Crystal record: Ti3Ru2Al (P4/mmm)

This crystal was modelled from Ta3Ru2Al (P4/mmm; itself made from TaRu by substitution) by replacing Ta by Ti.

We optimised the atoms and lattice with plane-wave PBEsol, keeping the symmetry. For comparison we relaxed it with the machine-learned potential PET-OMat-S.

Computing times, on virtual CPUs of a shared Intel Xeon (Granite Rapids) server
Method | k-points | One run
PBEsol | 14×14×4 | 52 s on 1 CPU
r2SCAN | 14×14×4 | 66 s on 1 CPU
PET-OMat-S | n/a | under 1 s on 1 CPU
One run is the wall time to compute the 6-atom cell from scratch, at fixed geometry with those k-points, plus any analysis of its bands, orbitals and charges, which differs between methods.

The plasma energy is the unscreened one, from the bands' slopes on the Fermi surface, which was sampled on a fine grid of its own, and not on the k-mesh. It is not the plasmon's energy, which is shifted by transitions between bands. Among metals that have been measured, Drude fits to optical data mostly come within 10% of such values for simple and noble metals. They are up to about 40% lower for transition metals and their compounds, and lower still for strongly correlated ones. The mean over directions is a root mean square. The resistivity is only the part that phonons cause in a perfect, ordered crystal, by the Boltzmann equation with harmonic phonons and no thermal expansion. In tests, half of 39 compounds measured 1.2 to 2 times PBEsol's, in part from their defects. A third measured more, carbides often several times as much, and a few somewhat less. The mean over directions is the inverse of the mean conductivity, and is near a polycrystal's value.

The crystal is tetragonal (P4/mmm). Its primitive cell in extended XYZ format, in Å:
6
Lattice="3.073 0 0 0 3.073 0 0 0 9.301" pbc="T T T"
Al 0 0 4.65
Ru 0 0 7.778
Ru 0 0 1.523
Ti 1.536 1.536 0
Ti 1.536 1.536 2.968
Ti 1.536 1.536 6.333

Method | Formation energy (eV/atom) | Volume per atom (Å³) | Resistivity from phonons at 300 K (mean over directions), in μΩ cm | Drude plasma energy (mean over directions), in eV
PBEsol | −0.601 | 14.64 | 53.8 | 2.80
PET-OMat-S | −0.587 | 15.08 | n/a | n/a

It has no band gap in PBEsol, and the states at the Fermi level are mainly Ti d.

At 0 K, PBEsol finds no imaginary vibration in a supercell of 108 atoms.